Relaxed structures: Ti5Al2C3

The amount of In in Ti5Al2C3 was varied, by putting it in place of one Al atom in cells of 30 and 20 atoms. In each cell the atoms and the lattice relaxed.

In substituting for Al in Ti5Al2C3 (R-3m), 16.7% In, relaxed in r2SCAN (VASP):
30
Lattice="4.614 -2.6639 0 -4.614 -2.6638 0 1.538 -0.888 -16.2629" pbc="T T T"
C 0.002 -3.55 -16.233
C 3.073 -3.55 -16.233
C 1.538 -0.891 -16.233
Ti -1.538 -2.664 -15.081
Ti 1.538 -2.664 -15.087
Ti 4.614 -2.664 -15.081
Al 1.538 -4.438 -12.811
Al 0.002 -1.777 -12.811
Al 3.075 -1.777 -12.811
Ti -1.537 -2.663 -10.522
Ti 1.537 -2.664 -10.521
Ti 4.614 -2.665 -10.522
C -3.076 -3.551 -9.448
C 0 -3.552 -9.448
C 3.076 -3.552 -9.448
Ti 1.538 -4.44 -8.157
Ti 0 -1.776 -8.152
Ti 3.076 -1.776 -8.157
C -1.535 -2.662 -6.857
C 1.536 -2.662 -6.857
C 4.614 -2.667 -6.857
Ti 0 -3.564 -5.791
Ti -3.065 -3.546 -5.791
Ti 3.066 -3.546 -5.791
Al 1.538 -4.44 -3.441
In 0 -1.776 -3.442
Al 3.076 -1.776 -3.441
Ti 0 -3.565 -1.106
Ti -3.065 -3.545 -1.106
Ti 3.065 -3.545 -1.106

In substituting for Al in Ti5Al2C3 (R-3m), 16.7% In, relaxed in PBEsol (VASP):
30
Lattice="4.582 -2.6454 0 -4.582 -2.6455 0 1.5274 -0.8819 -16.1533" pbc="T T T"
C 0.002 -3.526 -16.125
C 3.052 -3.526 -16.125
C 1.527 -0.885 -16.125
Ti -1.527 -2.645 -14.986
Ti 1.527 -2.645 -14.991
Ti 4.582 -2.645 -14.986
Al 1.527 -4.408 -12.722
Al 0.001 -1.764 -12.722
Al 3.053 -1.764 -12.722
Ti -1.527 -2.645 -10.441
Ti 1.527 -2.645 -10.441
Ti 4.582 -2.646 -10.441
C 0 -3.528 -9.377
C 3.054 -3.527 -9.377
C 1.528 -0.882 -9.377
Ti 1.527 -4.409 -8.1
Ti 0 -1.764 -8.096
Ti 3.055 -1.764 -8.1
C -1.524 -2.644 -6.816
C 1.525 -2.644 -6.816
C 4.582 -2.649 -6.816
Ti -3.045 -3.522 -5.757
Ti 0 -3.538 -5.757
Ti 3.046 -3.522 -5.757
Al 1.527 -4.409 -3.421
In 0 -1.764 -3.422
Al 3.055 -1.764 -3.421
Ti -3.045 -3.522 -1.098
Ti 0 -3.539 -1.098
Ti 3.045 -3.521 -1.098

In substituting for Al in Ti5Al2C3 (R-3m), 25% In, relaxed in r2SCAN (VASP):
20
Lattice="-1.5413 2.6696 0 3.0826 0 0 0 -1.7797 -32.5475" pbc="T T T"
C 1.541 0.89 -32.436
Ti 1.541 -0.89 -31.281
Al 0 0 -29.017
Ti 1.541 -0.89 -26.733
C 1.541 0.89 -25.66
Ti 0 0 -24.367
C 1.541 -0.89 -23.073
Ti 1.541 0.89 -22.001
Al 0 0 -19.716
Ti 1.541 0.89 -17.449
C 1.541 -0.89 -16.303
Ti 0 0 -15.157
Al 1.541 0.89 -12.89
Ti 0 0 -10.606
C 0 1.78 -9.533
Ti 1.541 0.89 -8.245
C 0 0 -6.941
Ti 0 1.78 -5.889
In 1.541 0.89 -3.442
Ti 0 1.78 -1.009

In substituting for Al in Ti5Al2C3 (R-3m), 25% In, relaxed in PBEsol (VASP):
20
Lattice="-1.5304 2.6508 0 3.0609 0 0 0 -1.7672 -32.3249" pbc="T T T"
C 1.53 0.884 -32.219
Ti 1.53 -0.884 -31.078
Al 0 0 -28.82
Ti 1.53 -0.884 -26.544
C 1.53 0.884 -25.481
Ti 0 0 -24.202
C 1.53 -0.884 -22.923
Ti 1.53 0.884 -21.86
Al 0 0 -19.584
Ti 1.53 0.884 -17.325
C 1.53 -0.884 -16.19
Ti 0 0 -15.055
Al 1.53 0.884 -12.795
Ti 0 0 -10.52
C 0 1.767 -9.457
Ti 1.53 0.884 -8.182
C 0 0 -6.897
Ti 0 1.767 -5.849
In 1.53 0.884 -3.422
Ti 0 1.767 -1.007
